Relaxed structures: HfZrGe2O8

Shear strain was applied to HfZrGe2O8 between [010] and [001]. The strain is the decrease of the right angle between them, in hundredths of a radian. Indices refer to the conventional cell of the ordered crystal (P2). Only the atoms relaxed in the strained cells.

HfZrGe2O8 (P2), +1.12% shear strain between [010] and [001], relaxed in r2SCAN (VASP):
12
Lattice="-0.0003 -0.0485 4.6475 5.5124 0.0308 0 0.0282 5.0278 0.002" pbc="T T T"
Hf 2.347 2.522 0.015
O 1.877 0.804 0.958
O 4.785 0.916 1.169
O 0.757 3.401 1.159
O 3.658 3.314 1.341
Zr 3.143 0.001 2.34
Ge 5.123 2.517 2.321
O 3.654 1.724 3.308
O 0.761 1.577 3.482
O 4.811 4.127 3.476
O 1.893 4.176 3.683
Ge 0.406 -0.045 4.644

HfZrGe2O8 (P2), +1.12% shear strain between [010] and [001], relaxed in PBEsol (VASP):
12
Lattice="-0.0003 -0.0502 4.6773 5.476 0.0307 0 0.0281 5.0105 0" pbc="T T T"
Hf 2.374 2.512 0.017
O 1.852 0.813 0.957
O 4.722 0.921 1.168
O 0.778 3.394 1.169
O 3.645 3.323 1.36
Ge 5.111 2.508 2.335
Zr 3.079 0.002 2.358
O 3.645 1.7 3.32
O 0.787 1.56 3.494
O 4.751 4.106 3.5
O 1.87 4.143 3.713
Ge 0.38 -0.047 4.674

HfZrGe2O8 (P2), +2.25% shear strain between [010] and [001], relaxed in r2SCAN (VASP):
12
Lattice="-0.0006 -0.0485 4.6475 5.5124 0.0618 0 0.0567 5.0278 0.002" pbc="T T T"
Hf 2.365 2.53 0.029
O 1.882 0.805 0.953
O 4.785 0.949 1.165
O 0.77 3.4 1.155
O 3.673 3.346 1.341
Ge 5.137 2.545 2.317
Zr 3.139 0.026 2.357
O 3.667 1.753 3.308
O 0.778 1.575 3.476
O 4.837 4.159 3.473
O 1.915 4.174 3.68
Ge 0.405 -0.042 4.64

HfZrGe2O8 (P2), +2.25% shear strain between [010] and [001], relaxed in PBEsol (VASP):
12
Lattice="-0.0006 -0.0502 4.6773 5.476 0.0616 0 0.0564 5.0105 0" pbc="T T T"
Hf 2.392 2.519 0.034
O 1.857 0.812 0.952
O 4.72 0.955 1.162
O 0.789 3.393 1.163
O 3.66 3.356 1.362
Ge 5.125 2.537 2.331
Zr 3.074 0.03 2.378
O 3.659 1.731 3.32
O 0.807 1.556 3.486
O 4.779 4.139 3.496
O 1.892 4.139 3.71
Ge 0.379 -0.045 4.67

HfZrGe2O8 (P2), +3.38% shear strain between [010] and [001], relaxed in r2SCAN (VASP):
12
Lattice="-0.0009 -0.0485 4.6475 5.5124 0.0929 0 0.0852 5.0278 0.002" pbc="T T T"
Hf 2.384 2.539 0.044
O 1.889 0.806 0.948
O 4.785 0.982 1.161
O 0.784 3.4 1.151
O 3.69 3.377 1.343
Ge 5.152 2.573 2.314
Zr 3.133 0.052 2.374
O 3.681 1.781 3.307
O 0.797 1.572 3.469
O 4.862 4.189 3.471
O 1.936 4.172 3.677
Ge 0.404 -0.038 4.636

HfZrGe2O8 (P2), +3.38% shear strain between [010] and [001], relaxed in PBEsol (VASP):
12
Lattice="-0.0008 -0.0502 4.6773 5.476 0.0925 0 0.0847 5.0105 0" pbc="T T T"
Hf 2.413 2.526 0.051
O 1.862 0.812 0.946
O 4.717 0.991 1.155
O 0.802 3.391 1.158
O 3.674 3.39 1.365
Ge 5.14 2.566 2.328
Zr 3.066 0.057 2.397
O 3.673 1.76 3.319
O 0.828 1.551 3.477
O 4.805 4.171 3.493
O 1.915 4.134 3.709
Ge 0.378 -0.042 4.667
